Cs2Pb2IBr5 (I4/mmm)

Cs2Pb2IBr5 was built from CsSnBr3 (Pm-3m) by replacing Sn by Pb, then replacing 16.7% of the Br by I in an ordered pattern.

How was it computed?
Our DFT code relaxed the cell in r2SCAN, with our DFT code's soft PAW datasets, plane waves to 500 eV, Gaussian smearing of 0.02 eV. That geometry also served for the hybrid HSE06 (VASP). A copy was also relaxed with PBE (our DFT code).

Computing times, on virtual CPUs of a shared Intel Xeon (Granite Rapids) server
Method | k-points | One run
r2SCAN (our DFT code) | 4×4×4 | 2.2 min on 1 CPU
r2SCAN (VASP) | 4×4×4 | not given
PBE (our DFT code) | 4×4×4 | 77 s on 1 CPU
SCAN (VASP) | 4×4×4 | not given
HSE06 (VASP) | 2×2×2 | not given
One run is the wall time to compute the 10-atom cell from scratch, at fixed geometry with those k-points, plus any analysis of its bands, orbitals and charges, which differs between methods.

A machine-learned potential finds that this structure, once disturbed, distorts and gains at least 17 meV per atom. Spin-orbit coupling is left out of the properties listed below, though the crystal holds I and Pb. The formation energy's elemental references include the Br2 molecule and the I2 molecule.

What does the calculation predict?
Property | Method and value
Band gap (eV) | r2SCAN gives 1.90, HSE06 gives 2.16, PBE gives 1.66
Formation energy (eV/atom) | r2SCAN gives −1.545, PBE gives −1.349
Volume per atom (Å³) | r2SCAN gives 43.33, PBE gives 44.71
Bulk modulus (GPa) | PBE gives 18
Harmonic-mean electron mass (m_e) | r2SCAN gives 0.207, PBE gives 0.207
Harmonic-mean hole mass (m_e) | r2SCAN gives 0.17, PBE gives 0.18

In r2SCAN the gap is direct in this ordered cell; the valence edge is mainly Br p and Pb s; the conduction edge is mainly Pb p. The machine-learned potential PET-OMAD-S+D3(BJ) disagrees on the volume per atom, giving 40.08 Å³.

What is known of its stability?
At 0 K, PBE finds it unstable, with imaginary vibration at the zone centre (down to 29i cm⁻¹).

Where are the atoms?
The crystal is tetragonal, I4/mmm (No. 139), with a = 8.397 Å, c = 12.290 Å. Its sites are I 2a (0, 0, 0); Br 2b (0, 0, 1/2), 8f (1/4, 1/4, 1/4); Pb 4e (0, 0, 0.2575); Cs 4c (0, 1/2, 0).